Computed properties of AgLa2Y (I-4m2)

This crystal was built from MgLa2Y (I-4m2) by replacing Mg by Ag.

Structure relaxed by r2SCAN in our DFT code. Relaxed separately: the hybrid HSE06 (our DFT code).

Computing times, on virtual CPUs of a shared AMD EPYC server
Method | k-points | One run
r2SCAN (our DFT code) | 11×11×11 | 1.7 min on 1 CPU
r2SCAN (VASP) | 11×11×11 | not given
mBEEF (VASP) | 11×11×11 | not given
r2SCAN+SOC (our DFT code) | 11×11×11 | 1.9 min on 2 CPUs
HISS (our DFT code) | 9×9×9 | 49 s on 8 CPUs
HSE06 (our DFT code) | 9×9×9 | 45 s on 8 CPUs
One run is the wall time to compute the 4-atom cell from scratch, at fixed geometry with those k-points, plus any analysis of its bands, orbitals and charges, which differs between methods.

A machine-learned potential finds that this structure, once disturbed, distorts and gains at least 101 meV per atom. The plasma energy is the unscreened one, from the bands' slopes on the Fermi surface, which was sampled on a fine grid of its own, and not on the k-mesh. It is not the plasmon's energy, which is shifted by transitions between bands. Among metals that have been measured, Drude fits to optical data mostly come within 10% of such values for simple and noble metals. They are up to about 40% lower for transition metals and their compounds, and lower still for strongly correlated ones. The mean over directions is a root mean square. The product ρλ of resistivity and mean free path follows from the Fermi surface alone, which was sampled on a fine grid of its own, and not on the k-mesh. It assumes one mean free path λ for all electrons, and gives neither ρ nor λ by itself. The smaller it is, the less resistivity a thin film's or wire's surfaces add. As a guide to real films it is rough: among metals that have been measured, fits to resistivity against thickness match it for some, and are larger for most, at times tenfold. The mean over directions is a harmonic one. HSE06 tends to make a metal's bands too wide and its moments too large, so a GGA is often nearer to measurement.

Method | Formation energy (eV/atom) | Volume per atom (Å³) | Drude plasma energy (mean over directions), in eV | Resistivity times mean free path, ρλ (mean over directions), in 10⁻¹⁶ Ω m²
r2SCAN | 0.053 | 29.92 | 3.29 | 15.1
HSE06 | 0.070 | 30.77 | n/a | n/a

It has no band gap in r2SCAN, and the states at the Fermi level are mainly La d and Y d. It has none in HISS or HSE06 either.

At 0 K, r2SCAN finds it unstable, with imaginary vibration at the zone centre (down to 34i cm⁻¹). In r2SCAN it is unstable against its elements.

The crystal is tetragonal (I-4m2). Its primitive cell in extended XYZ format, in Å:
4
Lattice="-2.3875 2.3875 5.2481 2.3875 -2.3875 5.2481 2.3875 2.3875 -5.2481" pbc="T T T"
Ag 0 2.388 2.624
Y 0 0 5.248
La 0 0 0
La 2.388 0 2.624